Relaxed structures: Mn5FeGe2

Shear strain was applied to Mn5FeGe2 between [100] and [010]. The strain is the decrease of the right angle between them, in hundredths of a radian. Indices refer to the conventional cell of the ordered crystal (Amm2). On the hexagonal axes of the simpler crystal in which Mn and Fe aren't told apart, [010] is of the type <11-20> and [100] is of the type <0001>. Only the atoms relaxed in the strained cells.

Mn5FeGe2 (Amm2), spin-polarized, relaxed in LDA (CP2K):
{"group": "Amm2", "cell": {"a": 4.058, "b": 5.042, "c": 8.685}, "sites": [["Fe", "2b", 0.5, 0, 0.8387], ["Ge", "2a", 0, 0, 0.667], ["Ge", "2b", 0.5, 0, 0.3331], ["Mn", "2a", 0, 0, 0.1612], ["Mn", "4d", 0, 0.2409, 0.9195], ["Mn", "4e", 0.5, 0.2415, 0.0805]]}

Mn5FeGe2 (Amm2), +1.5% shear strain between [100] and [010], spin-polarized, relaxed in PBEsol (VASP):
{"group": "C2", "cell": {"a": 5.095, "b": 8.779, "c": 4.101, "beta": 90.86}, "sites": [["Fe", "2b", 0, 0.1608, 0.5], ["Ge", "2a", 0, 0.3333, 0], ["Ge", "2b", 0, 0.6669, 0.5], ["Mn", "2a", 0, 0.8385, 0], ["Mn", "4c", 0.2402, 0.0805, 0.0006], ["Mn", "4c", 0.241, 0.9198, 0.5004]]}

Mn5FeGe2 (Amm2), +1.5% shear strain between [100] and [010], spin-polarized, relaxed in LDA (CP2K):
{"group": "C2", "cell": {"a": 5.042, "b": 8.686, "c": 4.059, "beta": 90.86}, "sites": [["Fe", "2b", 0, 0.1615, 0.5], ["Ge", "2a", 0, 0.3329, 0], ["Ge", "2b", 0, 0.6669, 0.5], ["Mn", "2a", 0, 0.8387, 0], ["Mn", "4c", 0.2409, 0.0805, 0.0006], ["Mn", "4c", 0.2415, 0.9196, 0.5003]]}

Mn5FeGe2 (Amm2), +3% shear strain between [100] and [010], spin-polarized, relaxed in PBEsol (VASP):
{"group": "C2", "cell": {"a": 5.095, "b": 8.779, "c": 4.102, "beta": 91.72}, "sites": [["Fe", "2b", 0, 0.1611, 0.5], ["Ge", "2a", 0, 0.3331, 0], ["Ge", "2b", 0, 0.667, 0.5], ["Mn", "2a", 0, 0.8383, 0], ["Mn", "4c", 0.2401, 0.0803, 0.0013], ["Mn", "4c", 0.2409, 0.92, 0.5008]]}

Mn5FeGe2 (Amm2), +3% shear strain between [100] and [010], spin-polarized, relaxed in LDA (CP2K):
{"group": "C2", "cell": {"a": 5.042, "b": 8.686, "c": 4.059, "beta": 91.72}, "sites": [["Fe", "2b", 0, 0.1618, 0.5], ["Ge", "2a", 0, 0.3328, 0], ["Ge", "2b", 0, 0.667, 0.5], ["Mn", "2a", 0, 0.8383, 0], ["Mn", "4c", 0.2408, 0.0803, 0.0011], ["Mn", "4c", 0.2413, 0.9197, 0.5006]]}

Mn5FeGe2 (Amm2), +4.5% shear strain between [100] and [010], spin-polarized, relaxed in PBEsol (VASP):
{"group": "C2", "cell": {"a": 5.096, "b": 8.779, "c": 4.102, "beta": 92.58}, "sites": [["Fe", "2b", 0, 0.1616, 0.5], ["Ge", "2a", 0, 0.3329, 0], ["Ge", "2b", 0, 0.6671, 0.5], ["Mn", "2a", 0, 0.8378, 0], ["Mn", "4c", 0.2401, 0.08, 0.0018], ["Mn", "4c", 0.2407, 0.9202, 0.5011]]}

Mn5FeGe2 (Amm2), +4.5% shear strain between [100] and [010], spin-polarized, relaxed in LDA (CP2K):
{"group": "C2", "cell": {"a": 5.043, "b": 8.686, "c": 4.06, "beta": 92.58}, "sites": [["Fe", "2b", 0, 0.1624, 0.5], ["Ge", "2a", 0, 0.3327, 0], ["Ge", "2b", 0, 0.6671, 0.5], ["Mn", "2a", 0, 0.8378, 0], ["Mn", "4c", 0.2406, 0.0799, 0.0016], ["Mn", "4c", 0.2411, 0.9201, 0.5008]]}
